Relaxed structures: BiSbTe3

Shear strain was applied to BiSbTe3 between [11-20] and [1-100]. The strain is the decrease of the right angle between them, in hundredths of a radian. Only the atoms relaxed in the strained cells.

BiSbTe3 (R3m), +2.25% shear strain between [11-20] and [1-100], relaxed in PBE+D3(BJ) (Quantum ESPRESSO):
5
Lattice="-2.1234 3.7265 0 -4.3312 -0.0487 0 2.1515 -1.2259 9.9881" pbc="T T T"
Te 0.002 0 0.065
Sb -2.165 1.225 1.997
Te -4.326 2.452 3.676
Te 0.025 0 6.233
Bi -2.142 1.226 8.005

BiSbTe3 (R3m), +4.5% shear strain between [11-20] and [1-100], relaxed in PBE+D3(BJ) (Quantum ESPRESSO):
5
Lattice="-2.0812 3.7022 0 -4.3312 -0.0975 0 2.1375 -1.2016 9.9881" pbc="T T T"
Te 0.003 0 0.065
Sb -2.163 1.199 1.997
Te -4.319 2.403 3.674
Te 0.049 0.002 6.235
Bi -2.12 1.203 8.006

BiSbTe3 (R3m), +6.75% shear strain between [11-20] and [1-100], relaxed in PBE+D3(BJ) (Quantum ESPRESSO):
5
Lattice="-2.039 3.6778 0 -4.3312 -0.1462 0 2.1234 -1.1772 9.9881" pbc="T T T"
Te 0.004 0.001 0.065
Sb -2.163 1.171 1.994
Te -4.314 2.353 3.67
Te 0.074 0.004 6.239
Bi -2.095 1.18 8.008
